Computed properties of Cd6SSe2Te3 (C2/m)

Cd6SSe2Te3 was built from Ge6SSe2Te3 (C2/m; itself made from Ge2SeTe by substitution) by replacing Ge by Cd.

PBEsol: plane-wave DFT (VASP), gave the structure
PET-OMat-S: machine-learned potential, relaxed for itself

Computing times, on virtual CPUs of a shared server
Method | k-points | One run
PBEsol (VASP) | 5×5×5 | 2.5 min on 4 CPUs
PET-OMat-S | n/a | under 1 s on 1 CPU
One run is the wall time to compute the 12-atom cell from scratch, at fixed geometry with those k-points, plus any analysis of its bands, orbitals and charges, which differs between methods.

A machine-learned potential finds that this structure, once disturbed, distorts and gains at least 39 meV per atom. The density of states is a broadened average over interpolated bands, and can be 20% or more from the value at the Fermi level itself. The formation energy's elemental references include the S8 molecule.

data_Cd6SSe2Te3
_symmetry_space_group_name_H-M 'C2/m'
_symmetry_Int_Tables_number 12
_cell_length_a 7.045
_cell_length_b 12.214
_cell_length_c 7.168
_cell_angle_alpha 90
_cell_angle_beta 109.04
_cell_angle_gamma 90
loop_
_atom_site_label
_atom_site_fract_x
_atom_site_fract_y
_atom_site_fract_z
S1 0 0 0.5
Cd1 0.262 0.3376 0.2724
Cd2 0.2474 0 0.2687
Se1 0 0.3333 0.5
Te1 0 0.168 0
Te2 0 0.5 0

Property | Method and value
Formation energy (eV/atom) | PBEsol gives −0.348, PET-OMat-S gives −0.363
Volume per atom (Å³) | PBEsol gives 24.29, PET-OMat-S gives 25.76
Bulk modulus (GPa) | PET-OMat-S gives 52
Density of states within 0.4 eV of E_F (states/eV per atom) | PBEsol gives 0.26

It has no band gap in PBEsol, and the states at the Fermi level are mainly Te p.

At 0 K, PET-OMat-S finds it unstable, with imaginary vibration at the zone centre (down to 40i cm⁻¹).